Relaxed structures: La2O3

Shear strain was applied to La2O3 between [1-100] and [0001]. The strain is the decrease of the right angle between them, in hundredths of a radian. Only the atoms relaxed in the strained cells.

La2O3 (P-3m1), relaxed in PBEsol+D3(BJ) (VASP):
{"group": "P-3m1", "cell": {"a": 3.888, "c": 5.935}, "sites": [["La", "2d", "1/3", "2/3", 0.2432], ["O", "1a", 0, 0, 0], ["O", "2d", "1/3", "2/3", 0.6474]]}

La2O3 (P-3m1), relaxed in r2SCAN+SOC (our DFT code):
{"group": "P-3m1", "cell": {"a": 3.935, "c": 6.127}, "sites": [["La", "2d", "1/3", "2/3", 0.2461], ["O", "1a", 0, 0, 0], ["O", "2d", "1/3", "2/3", 0.6461]]}

La2O3 (P-3m1), +1.5% shear strain between [1-100] and [0001], relaxed in HSE06 (our DFT code):
{"group": "C2/m", "cell": {"a": 6.795, "b": 3.923, "c": 6.136, "beta": 90.86}, "sites": [["La", "4i", 0.165, 0.5, 0.2475], ["O", "2a", 0, 0, 0], ["O", "4i", 0.1669, 0.5, 0.6454]]}

La2O3 (P-3m1), +1.5% shear strain between [1-100] and [0001], relaxed in PBEsol (our DFT code):
{"group": "C2/m", "cell": {"a": 6.766, "b": 3.906, "c": 6.04, "beta": 90.86}, "sites": [["La", "4i", 0.1652, 0.5, 0.2454], ["O", "2a", 0, 0, 0], ["O", "4i", 0.1668, 0.5, 0.646]]}

La2O3 (P-3m1), +1.5% shear strain between [1-100] and [0001], relaxed in r2SCAN (our DFT code):
{"group": "C2/m", "cell": {"a": 6.817, "b": 3.936, "c": 6.125, "beta": 90.86}, "sites": [["La", "4i", 0.1651, 0.5, 0.2461], ["O", "2a", 0, 0, 0], ["O", "4i", 0.1668, 0.5, 0.6461]]}

La2O3 (P-3m1), +1.5% shear strain between [1-100] and [0001], relaxed in PBEsol+D3(BJ) (VASP):
{"group": "C2/m", "cell": {"a": 6.735, "b": 3.888, "c": 5.936, "beta": 90.86}, "sites": [["La", "4i", 0.1654, 0.5, 0.2433], ["O", "2a", 0, 0, 0], ["O", "4i", 0.1667, 0.5, 0.6474]]}

La2O3 (P-3m1), +1.5% shear strain between [1-100] and [0001], relaxed in r2SCAN+SOC (our DFT code):
{"group": "C2/m", "cell": {"a": 6.816, "b": 3.935, "c": 6.127, "beta": 90.86}, "sites": [["La", "4i", 0.1651, 0.5, 0.2462], ["O", "2a", 0, 0, 0], ["O", "4i", 0.1669, 0.5, 0.6461]]}

La2O3 (P-3m1), +3% shear strain between [1-100] and [0001], relaxed in HSE06 (our DFT code):
{"group": "C2/m", "cell": {"a": 6.795, "b": 3.923, "c": 6.136, "beta": 91.72}, "sites": [["La", "4i", 0.1633, 0.5, 0.2476], ["O", "2a", 0, 0, 0], ["O", "4i", 0.1672, 0.5, 0.6454]]}

La2O3 (P-3m1), +3% shear strain between [1-100] and [0001], relaxed in PBEsol (our DFT code):
{"group": "C2/m", "cell": {"a": 6.766, "b": 3.906, "c": 6.041, "beta": 91.72}, "sites": [["La", "4i", 0.1637, 0.5, 0.2455], ["O", "2a", 0, 0, 0], ["O", "4i", 0.167, 0.5, 0.646]]}

La2O3 (P-3m1), +3% shear strain between [1-100] and [0001], relaxed in r2SCAN (our DFT code):
{"group": "C2/m", "cell": {"a": 6.817, "b": 3.936, "c": 6.126, "beta": 91.72}, "sites": [["La", "4i", 0.1636, 0.5, 0.2462], ["O", "2a", 0, 0, 0], ["O", "4i", 0.167, 0.5, 0.6461]]}

La2O3 (P-3m1), +3% shear strain between [1-100] and [0001], relaxed in PBEsol+D3(BJ) (VASP):
{"group": "C2/m", "cell": {"a": 6.735, "b": 3.888, "c": 5.936, "beta": 91.72}, "sites": [["La", "4i", 0.1642, 0.5, 0.2433], ["O", "2a", 0, 0, 0], ["O", "4i", 0.1667, 0.5, 0.6474]]}

La2O3 (P-3m1), +3% shear strain between [1-100] and [0001], relaxed in r2SCAN+SOC (our DFT code):
{"group": "C2/m", "cell": {"a": 6.816, "b": 3.935, "c": 6.128, "beta": 91.72}, "sites": [["La", "4i", 0.1636, 0.5, 0.2463], ["O", "2a", 0, 0, 0], ["O", "4i", 0.167, 0.5, 0.6461]]}

La2O3 (P-3m1), +4.5% shear strain between [1-100] and [0001], relaxed in HSE06 (our DFT code):
{"group": "C2/m", "cell": {"a": 6.796, "b": 3.923, "c": 6.137, "beta": 92.58}, "sites": [["La", "4i", 0.1617, 0.5, 0.2477], ["O", "2a", 0, 0, 0], ["O", "4i", 0.1675, 0.5, 0.6453]]}

La2O3 (P-3m1), +4.5% shear strain between [1-100] and [0001], relaxed in PBEsol (our DFT code):
{"group": "C2/m", "cell": {"a": 6.767, "b": 3.906, "c": 6.041, "beta": 92.58}, "sites": [["La", "4i", 0.1622, 0.5, 0.2456], ["O", "2a", 0, 0, 0], ["O", "4i", 0.1672, 0.5, 0.6459]]}

La2O3 (P-3m1), +4.5% shear strain between [1-100] and [0001], relaxed in r2SCAN (our DFT code):
{"group": "C2/m", "cell": {"a": 6.818, "b": 3.936, "c": 6.126, "beta": 92.58}, "sites": [["La", "4i", 0.1622, 0.5, 0.2464], ["O", "2a", 0, 0, 0], ["O", "4i", 0.1672, 0.5, 0.646]]}

La2O3 (P-3m1), +4.5% shear strain between [1-100] and [0001], relaxed in PBEsol+D3(BJ) (VASP):
{"group": "C2/m", "cell": {"a": 6.736, "b": 3.888, "c": 5.937, "beta": 92.58}, "sites": [["La", "4i", 0.163, 0.5, 0.2434], ["O", "2a", 0, 0, 0], ["O", "4i", 0.1667, 0.5, 0.6475]]}

La2O3 (P-3m1), +4.5% shear strain between [1-100] and [0001], relaxed in r2SCAN+SOC (our DFT code):
{"group": "C2/m", "cell": {"a": 6.817, "b": 3.935, "c": 6.129, "beta": 92.58}, "sites": [["La", "4i", 0.1622, 0.5, 0.2464], ["O", "2a", 0, 0, 0], ["O", "4i", 0.1672, 0.5, 0.646]]}
